Relaxed structures: GeMo2SnTe6

Biaxial strain was applied to GeMo2SnTe6 in the (0001) plane. Positive strain is tensile. Indices refer to the conventional cell of the ordered crystal (R3). The atoms and the rest of the lattice relaxed, so that the only stress is the imposed one.

GeMo2SnTe6 (R3), -0.5% biaxial strain in the (0001) plane, spin-polarized, relaxed in rev-vdW-DF2 (VASP):
{"group": "R3", "cell": {"a": 7.193, "c": 19.359}, "sites": [["Ge", "3a", 0, 0, 0.0314], ["Mo", "3a", 0, 0, 0.3444], ["Mo", "3a", 0, 0, 0.6815], ["Sn", "3a", 0, 0, 0.8751], ["Te", "9b", 0.005, 0.3251, 0.4263], ["Te", "9b", 0.0618, 0.7265, 0.2629]]}

GeMo2SnTe6 (R3), -1% biaxial strain in the (0001) plane, spin-polarized, relaxed in rev-vdW-DF2 (VASP):
{"group": "R3", "cell": {"a": 7.156, "c": 19.521}, "sites": [["Ge", "3a", 0, 0, 0.9689], ["Mo", "3a", 0, 0, 0.3187], ["Mo", "3a", 0, 0, 0.6551], ["Sn", "3a", 0, 0, 0.1243], ["Te", "9b", 0.0016, 0.6057, 0.0706], ["Te", "9b", 0.013, 0.3406, 0.2404]]}

GeMo2SnTe6 (R3), -1.5% biaxial strain in the (0001) plane, spin-polarized, relaxed in rev-vdW-DF2 (VASP):
{"group": "R3", "cell": {"a": 7.12, "c": 19.691}, "sites": [["Ge", "3a", 0, 0, 0.9693], ["Mo", "3a", 0, 0, 0.319], ["Mo", "3a", 0, 0, 0.6545], ["Sn", "3a", 0, 0, 0.1238], ["Te", "9b", 0.0011, 0.6047, 0.0706], ["Te", "9b", 0.0127, 0.3394, 0.2406]]}

GeMo2SnTe6 (R3), -1.5% biaxial strain in the (0001) plane, other dimensions held, spin-polarized, relaxed in rev-vdW-DF2 (VASP):
{"group": "R3", "cell": {"a": 7.12, "c": 19.212}, "sites": [["Ge", "3a", 0, 0, 0.9691], ["Mo", "3a", 0, 0, 0.3174], ["Mo", "3a", 0, 0, 0.6557], ["Sn", "3a", 0, 0, 0.1253], ["Te", "9b", 0.0028, 0.6055, 0.0718], ["Te", "9b", 0.0129, 0.3433, 0.239]]}
